Relaxed structures: IrCuZn6

One point defect at a time was put into IrCuZn6: Cu vacancy; Zn vacancy (site 2 of 4); Ir-on-Zn antisite (site 3 of 4). The perfect cell has 32 atoms. Its lattice was held, and the atoms relaxed.

A neutral Cu vacancy in IrCuZn6 (Pmm2), 32-atom cell, relaxed in r2SCAN:
{"group": "Imm2", "cell": {"a": 8.532, "b": 10.615, "c": 9.5}, "sites": [["Cu", "2a", 0, 0, 0.0843], ["Cu", "2b", 0, 0.5, 0.0824], ["Cu", "2b", 0, 0.5, 0.5834], ["Ir", "8e", 0.2477, 0.2455, 0.7494], ["Zn", "4c", 0.2432, 0, 0.7305], ["Zn", "4c", 0.2488, 0, 0.2394], ["Zn", "4d", 0, 0.1224, 0.8414], ["Zn", "4d", 0, 0.1238, 0.3322], ["Zn", "4d", 0, 0.2401, 0.5907], ["Zn", "4d", 0, 0.2518, 0.0911], ["Zn", "4d", 0, 0.3768, 0.8305], ["Zn", "4d", 0, 0.3793, 0.3348], ["Zn", "8e", 0.2477, 0.3725, 0.5009], ["Zn", "8e", 0.2496, 0.3741, 0.9939]]}

A neutral Cu vacancy in IrCuZn6 (Pmm2), 32-atom cell, relaxed in PBEsol:
{"group": "Imm2", "cell": {"a": 8.503, "b": 10.573, "c": 9.454}, "sites": [["Cu", "2a", 0, 0, 0.0842], ["Cu", "2b", 0, 0.5, 0.0827], ["Cu", "2b", 0, 0.5, 0.5834], ["Ir", "8e", 0.2479, 0.2461, 0.7498], ["Zn", "4c", 0.2426, 0, 0.7306], ["Zn", "4c", 0.2489, 0, 0.2392], ["Zn", "4d", 0, 0.1223, 0.8408], ["Zn", "4d", 0, 0.1235, 0.3325], ["Zn", "4d", 0, 0.2402, 0.5903], ["Zn", "4d", 0, 0.2516, 0.0905], ["Zn", "4d", 0, 0.377, 0.8309], ["Zn", "4d", 0, 0.3794, 0.3344], ["Zn", "8e", 0.2477, 0.3728, 0.5006], ["Zn", "8e", 0.2498, 0.3744, 0.9945]]}

A neutral Zn vacancy (site 2 of 4) in IrCuZn6 (Pmm2), 32-atom cell, relaxed in r2SCAN:
{"group": "Imm2", "cell": {"a": 8.532, "b": 10.615, "c": 9.5}, "sites": [["Cu", "4d", 0, 0.2457, 0.5818], ["Cu", "4d", 0, 0.2492, 0.0814], ["Ir", "4c", 0.2433, 0, 0.2524], ["Ir", "4c", 0.2476, 0.5, 0.2549], ["Zn", "2a", 0, 0, 0.0881], ["Zn", "2a", 0, 0, 0.5959], ["Zn", "2b", 0, 0.5, 0.0913], ["Zn", "4d", 0, 0.129, 0.3372], ["Zn", "4d", 0, 0.1296, 0.8379], ["Zn", "4d", 0, 0.3728, 0.3359], ["Zn", "4d", 0, 0.3783, 0.812], ["Zn", "8e", 0.2421, 0.3797, 0.5024], ["Zn", "8e", 0.2467, 0.3766, 0.9971], ["Zn", "8e", 0.2495, 0.2502, 0.7349]]}

A neutral Zn vacancy (site 2 of 4) in IrCuZn6 (Pmm2), 32-atom cell, relaxed in PBEsol:
{"group": "Imm2", "cell": {"a": 8.503, "b": 10.573, "c": 9.454}, "sites": [["Cu", "4d", 0, 0.2508, 0.0813], ["Cu", "4d", 0, 0.2541, 0.582], ["Ir", "4c", 0.2433, 0.5, 0.2522], ["Ir", "4c", 0.2478, 0, 0.2545], ["Zn", "2a", 0, 0, 0.0902], ["Zn", "2b", 0, 0.5, 0.0873], ["Zn", "2b", 0, 0.5, 0.5949], ["Zn", "4d", 0, 0.1218, 0.8125], ["Zn", "4d", 0, 0.127, 0.336], ["Zn", "4d", 0, 0.3704, 0.8379], ["Zn", "4d", 0, 0.371, 0.337], ["Zn", "8e", 0.2415, 0.1204, 0.5026], ["Zn", "8e", 0.2467, 0.1236, 0.9971], ["Zn", "8e", 0.2497, 0.2499, 0.7354]]}

A neutral Ir-on-Zn antisite (site 3 of 4) in IrCuZn6 (Pmm2), 32-atom cell, relaxed in r2SCAN:
32
Lattice="-4.2659 5.3075 -4.7499 4.2659 5.3075 -4.7499 -4.2659 -5.3075 -4.7499" pbc="T T T"
Zn -4.266 3.975 -11.836
Zn -6.418 1.333 -10.295
Zn -2.114 1.333 -10.295
Zn -2.129 3.949 -10.269
Zn -2.119 6.654 -10.321
Ir -4.266 5.302 -9.568
Ir 0 5.312 -9.471
Zn -4.266 2.645 -9.385
Zn 0 2.624 -9.405
Ir 0 10.536 -9.447
Zn 0 7.935 -9.35
Zn -6.391 0 -7.988
Zn -2.141 0 -7.988
Zn -2.183 5.373 -7.977
Cu -2.139 2.668 -7.899
Zn -4.266 -1.326 -7.096
Zn -4.266 1.3 -7.121
Zn 0 1.308 -7.123
Zn -4.266 4.033 -7.116
Zn 0 4.003 -7.125
Zn 0 6.612 -7.083
Zn -2.147 1.347 -5.571
Zn -2.131 3.94 -5.561
Zn 2.131 3.94 -5.561
Zn -2.137 -1.358 -5.519
Ir 0 5.295 -4.779
Zn 0 2.63 -4.6
Zn -2.083 0.065 -3.227
Cu -2.157 2.683 -3.156
Cu 2.157 2.683 -3.156
Cu -2.127 -2.64 -3.149
Ir 0 1.381 -2.31

A neutral Ir-on-Zn antisite (site 3 of 4) in IrCuZn6 (Pmm2), 32-atom cell, relaxed in PBEsol:
32
Lattice="-4.2515 5.2863 -4.7269 4.2515 5.2863 -4.7269 -4.2515 -5.2863 -4.7269" pbc="T T T"
Zn -4.251 3.961 -11.782
Zn -2.112 6.629 -10.268
Zn -6.392 1.331 -10.246
Zn -2.111 1.331 -10.246
Zn -2.124 3.934 -10.222
Ir -4.251 5.283 -9.513
Zn 0 2.617 -9.362
Ir 0 5.29 -9.428
Ir 0 10.502 -9.41
Zn -4.251 2.637 -9.34
Zn 0 7.906 -9.307
Zn -6.37 -0.001 -7.944
Zn -2.133 -0.001 -7.944
Cu -2.13 2.655 -7.862
Zn -2.169 5.344 -7.932
Zn -4.251 -1.321 -7.063
Zn -4.251 1.297 -7.086
Zn 0 1.304 -7.09
Zn -4.251 4.008 -7.081
Zn 0 3.983 -7.09
Zn 0 6.589 -7.053
Zn -2.128 -1.352 -5.495
Zn -2.14 1.342 -5.541
Zn -2.124 3.924 -5.533
Zn 2.124 3.924 -5.533
Ir 0 5.276 -4.755
Zn 0 2.624 -4.584
Zn -2.083 0.058 -3.205
Cu -2.121 -2.631 -3.135
Cu -2.146 2.67 -3.14
Cu 2.146 2.67 -3.14
Ir 0 1.368 -2.304
